Relaxed structures: MnPd4Pt

Biaxial strain was applied to MnPd4Pt in the (001) plane. Positive strain is tensile. Indices refer to the conventional cell of the ordered crystal (C2/m). The atoms and the rest of the lattice relaxed, so that the only stress is the imposed one.

MnPd4Pt (C2/m), spin-polarized, relaxed in PBEsol:
{"group": "C2/m", "cell": {"a": 4.739, "b": 8.194, "c": 4.736, "beta": 109.43}, "sites": [["Mn", "2a", 0, 0, 0], ["Pd", "4g", 0, 0.3343, 0], ["Pd", "4h", 0, 0.1654, 0.5], ["Pt", "2d", 0, 0.5, 0.5]]}

MnPd4Pt (C2/m), +1% biaxial strain in the (001) plane, spin-polarized, relaxed in PBEsol:
{"group": "C2/m", "cell": {"a": 4.786, "b": 8.276, "c": 4.708, "beta": 109.8}, "sites": [["Mn", "2a", 0, 0, 0], ["Pd", "4g", 0, 0.3345, 0], ["Pd", "4h", 0, 0.1652, 0.5], ["Pt", "2d", 0, 0.5, 0.5]]}

MnPd4Pt (C2/m), +2% biaxial strain in the (001) plane, spin-polarized, relaxed in PBEsol:
{"group": "C2/m", "cell": {"a": 4.834, "b": 8.358, "c": 4.681, "beta": 110.17}, "sites": [["Mn", "2a", 0, 0, 0], ["Pd", "4g", 0, 0.3347, 0], ["Pd", "4h", 0, 0.165, 0.5], ["Pt", "2d", 0, 0.5, 0.5]]}

MnPd4Pt (C2/m), +3% biaxial strain in the (001) plane, spin-polarized, relaxed in PBEsol:
{"group": "C2/m", "cell": {"a": 4.881, "b": 8.44, "c": 4.654, "beta": 110.54}, "sites": [["Mn", "2a", 0, 0, 0], ["Pd", "4g", 0, 0.3349, 0], ["Pd", "4h", 0, 0.1647, 0.5], ["Pt", "2d", 0, 0.5, 0.5]]}

MnPd4Pt (C2/m), +3% biaxial strain in the (001) plane, other dimensions held, spin-polarized, relaxed in PBEsol:
{"group": "C2/m", "cell": {"a": 4.881, "b": 8.44, "c": 4.752, "beta": 109.97}, "sites": [["Mn", "2a", 0, 0, 0], ["Pd", "4g", 0, 0.3352, 0], ["Pd", "4h", 0, 0.1654, 0.5], ["Pt", "2d", 0, 0.5, 0.5]]}
